Al4BN4As (R3m)

Al4BN4As was derived from Al4BN4P (R3m; itself made from AlN by substitution) by replacing P by As.

How was it computed?
r2SCAN: meta-GGA DFT (VASP), gave the structure
PBEsol: plane-wave DFT (VASP), relaxed for itself
MACE-MPA-0: machine-learned potential, relaxed for itself

Computing times, on virtual CPUs of a shared Intel Xeon server
Method | k-points | One run
r2SCAN (VASP) | 12×12×12 | 4.6 min on 4 CPUs
PBEsol (VASP) | 12×12×12 | 3.6 min on 1 CPU
HSE06 (VASP) | 12×12×12 | 3.1 h on 16 CPUs
MACE-MPA-0 | n/a | under 1 s on 1 CPU
One run is the wall time to compute the 10-atom cell from scratch, at fixed geometry with those k-points, plus any analysis of its bands, orbitals and charges, which differs between methods. HSE06 (VASP) takes its exact exchange from every second k-point along each axis.

A machine-learned potential finds that this structure, once disturbed, distorts and gains at least 94 meV per atom. The density of states is a broadened average over interpolated bands, and can be 20% or more from the value at the Fermi level itself.

Where are the atoms?
data_Al4BN4As
_symmetry_space_group_name_H-M 'R3m'
_symmetry_Int_Tables_number 160
_cell_length_a 2.951
_cell_length_b 2.951
_cell_length_c 46.896
_cell_angle_alpha 90
_cell_angle_beta 90
_cell_angle_gamma 120
loop_
_atom_site_label
_atom_site_fract_x
_atom_site_fract_y
_atom_site_fract_z
B1 0 0 0.5772
N1 0 0 0.2335
N2 0 0 0.8452
N3 0 0 0.4573
N4 0 0 0.0696
Al1 0 0 0.0292
Al2 0 0 0.193
Al3 0 0 0.8051
Al4 0 0 0.4172
As1 0 0 0.6227

What does the calculation predict?
Formation energy (eV/atom): r2SCAN gives −0.960, PBEsol gives −0.869, MACE-MPA-0 gives −0.825
Volume per atom (Å³): r2SCAN gives 11.79, PBEsol gives 11.42, MACE-MPA-0 gives 12.14
Bulk modulus (GPa): MACE-MPA-0 gives 133
Density of states at E_F (states/eV per atom): r2SCAN gives 0.10, PBEsol gives 0.10

It has no band gap in r2SCAN. It has none in HSE06 either.

What is known of its stability?
At 0 K, MACE-MPA-0 finds it unstable, with imaginary vibration in a supercell of 40 atoms (down to 119i cm⁻¹).